Tetragonal BaSc2ZrO6 from first principles

The starting structure is that of LaAlO3 (I4/mcm), with Al replaced by Sc and La replaced by equal parts of Ba and Zr in one ordered arrangement.

How was it computed?
VASP relaxed the cell in PBEsol, with PBE PAW potentials (O, Sc_sv, Zr_sv, Ba_sv), a 520 eV cutoff, Gaussian smearing of 0.02 eV. A copy was also relaxed with the machine-learned potential SevenNet-l3i5.

Computing times, on virtual CPUs of a shared server
Method | k-points | One run
PBEsol (VASP) | 6×6×6 | 2.7 min on 1 CPU
SevenNet-l3i5 | n/a | under 1 s on 1 CPU
One run is the wall time to compute the 10-atom cell from scratch, at fixed geometry with those k-points, plus any analysis of its bands, orbitals and charges, which differs between methods.

A machine-learned potential finds that this structure, once disturbed, distorts and gains at least 88 meV per atom.

Where are the atoms?
The crystal is tetragonal (I-42m). Its primitive cell in JSON:
{"lattice_angstrom": [[-2.7963, 2.7963, 4.0769], [2.7963, -2.7963, 4.0769], [2.7963, 2.7963, -4.0769]], "species": ["O", "O", "O", "O", "O", "O", "Sc", "Sc", "Zr", "Ba"], "fractional": [[0.6341, 0.6341, 0.6628], [0.9714, 0.9714, 0.3372], [0.0286, 0.3659, 0.0], [0.3659, 0.0286, 0.0], [0.5, 0.0, 0.5], [0.0, 0.5, 0.5], [0.75, 0.25, 0.5], [0.25, 0.75, 0.5], [0.0, 0.0, 0.0], [0.5, 0.5, 0.0]]}

What does the calculation predict?
Property | Method and value
Band gap (eV) | PBEsol gives 2.99
Formation energy (eV/atom) | PBEsol gives −3.284, SevenNet-l3i5 gives −3.162
Volume per atom (Å³) | PBEsol gives 12.75, SevenNet-l3i5 gives 13.28
Harmonic-mean hole mass (m_e) | PBEsol gives 1.10

In PBEsol the gap is direct; the valence edge is mainly O p; the conduction edge is mainly Zr d and O p.

What is known of its stability?
At 0 K, SevenNet-l3i5 finds it unstable, with imaginary vibration at the zone centre (down to 234i cm⁻¹).